Computed properties of Ag5GaAs (P4/mmm)

Ag5GaAs was modelled from Pt5GaAs (P4/mmm) by replacing Pt by Ag.

Method
r2SCAN: meta-GGA DFT (VASP), gave the structure
PBEsol: plane-wave DFT (GPAW), relaxed for itself
PET-OMat-S: machine-learned potential, relaxed for itself
TPSS: meta-GGA DFT (VASP), relaxed for itself

Computing times, on virtual CPUs of a shared Intel Xeon server
Method | k-points | One run
r2SCAN (VASP) | 10×10×6 | not given
PBEsol (GPAW) | 10×10×6 | 77 s on 8 CPUs
TPSS (VASP) | 10×10×6 | not given
OFR2 (VASP) | 10×10×6 | not given
HSE06 (VASP) | 8×8×6 | not given
PET-OMat-S | n/a | under 1 s on 1 CPU
One run is the wall time to compute the 7-atom cell from scratch, at fixed geometry with those k-points, plus any analysis of its bands, orbitals and charges, which differs between methods. HSE06 (VASP) takes its exact exchange from every second k-point along each axis.

A machine-learned potential finds that this structure, once disturbed, distorts and gains at least 7 meV per atom. Optical values are for the mean permittivity over polarisations, from direct transitions, broadened by 0.1 eV or more, and lack excitons, local fields and phonons. They have a k-mesh of their own (16×16×10), which can leave them a few per cent off. Free electrons have Gaussian fillings of 0.2 eV here, and an assumed damping of 0.1 eV. In tests on known metals, the reflectance of orange or red light was typically 5 points off, but up to 30 in coloured ones such as copper and gold. In tests on known crystals, the index and extinction at 193 nm were typically 0.1 off, and at times 0.6. The density of states is a broadened average over interpolated bands, and can be 20% or more from the value at the Fermi level itself.

Structure
The crystal is tetragonal, P4/mmm (No. 123), with a = 4.329 Å, c = 6.889 Å. Its sites are Ga 1c (1/2, 1/2, 0); As 1b (0, 0, 1/2); Ag 1a (0, 0, 0), 4i (0, 1/2, 0.267).

Properties
Property | Method and value
Formation energy (eV/atom) | r2SCAN gives 0.085, PBEsol gives 0.063, PET-OMat-S gives 0.068, TPSS gives 0.083
Volume per atom (Å³) | r2SCAN gives 18.44, PBEsol gives 17.82, PET-OMat-S gives 19.04, TPSS gives 18.35
Reflectance at 589 nm (%) | r2SCAN gives 61.5, PBEsol gives 61.8, TPSS gives 59.6
Refractive index at 589 nm | r2SCAN gives 1.66, PBEsol gives 1.77, TPSS gives 1.82
Extinction coefficient at 193 nm | r2SCAN gives 1.65, PBEsol gives 1.67, TPSS gives 1.58
Bulk modulus (GPa) | PET-OMat-S gives 71
Density of states at E_F (states/eV per atom) | r2SCAN gives 0.31, PBEsol gives 0.31, TPSS gives 0.32

It has no band gap in r2SCAN. It has none in HSE06 either.

Stability
At 0 K, PET-OMat-S finds it unstable, with imaginary vibration in a supercell of 28 atoms (down to 34i cm⁻¹). In r2SCAN it is unstable against its elements.